Crystal record: Ge3Sn3C2 (Pmm2)

Ge3Sn3C2 was derived from Ge3Si3C2 (Pmm2; itself made from Si by substitution) by replacing Si by Sn.

Method
The DFT code relaxed the cell in r2SCAN, with the DFT code's soft PAW datasets, plane waves to 500 eV, Gaussian smearing of 0.1 eV. A copy was also relaxed with PBEsol, the machine-learned potential PET-OMat-S and the hybrid HISS.

Computing times, on virtual CPUs of a shared AMD EPYC server
Method | k-points | One run
r2SCAN | 10×10×4 | 3 min on 1 CPU
PBEsol | 10×10×4 | 82 s on 1 CPU
HISS | 8×8×3 | 2 min on 4 CPUs
HSE06 | 8×8×3 | 1.9 min on 4 CPUs
PET-OMat-S | n/a | under 1 s on 1 CPU
One run is the wall time to compute the 8-atom cell from scratch, at fixed geometry with those k-points, plus any analysis of its bands, orbitals and charges, which differs between methods.

The cell's proportions changed by 59% as it relaxed. A machine-learned potential finds that this structure, once disturbed, distorts and gains at least 52 meV per atom. The formation energy's elemental references include diamond-cubic C. HISS tends to make a metal's bands too wide and its moments too large, so a GGA is often nearer to measurement. HISS is a doubly range-separated hybrid on PBE, with exact exchange only at middle range. The density of states is a broadened average over interpolated bands, and can be 20% or more from the value at the Fermi level itself.

Properties
Method | Formation energy (eV/atom) | Volume per atom (Å³) | Density of states at E_F (states/eV per atom) | Highest phonon at Γ (cm⁻¹)
r2SCAN | 0.492 | 20.11 | 0.22 | 703
PBEsol | 0.432 | 19.62 | 0.23 | 695
PET-OMat-S | 0.449 | 20.57 | n/a | 666
HISS | n/a | 19.56 | 0.15 | 760

It has no band gap in r2SCAN, and the states at the Fermi level are mainly Sn p and Ge p. It has none in HISS or HSE06 either.

Stability
At 0 K, r2SCAN finds a vibration that is very soft or unstable. In r2SCAN it is unstable against its elements.

Structure
data_Ge3Sn3C2
_symmetry_space_group_name_H-M 'Pmm2'
_symmetry_Int_Tables_number 25
_cell_length_a 3.247
_cell_length_b 3.369
_cell_length_c 14.707
_cell_angle_alpha 90
_cell_angle_beta 90
_cell_angle_gamma 90
loop_
_atom_site_label
_atom_site_fract_x
_atom_site_fract_y
_atom_site_fract_z
C1 0 0.5 0.6725
C2 0.5 0 0.8244
Sn1 0.5 0 0.4475
Sn2 0 0 0.2292
Sn3 0.5 0.5 0.9168
Ge1 0 0 0.7485
Ge2 0.5 0.5 0.5947
Ge3 0 0.5 0.0665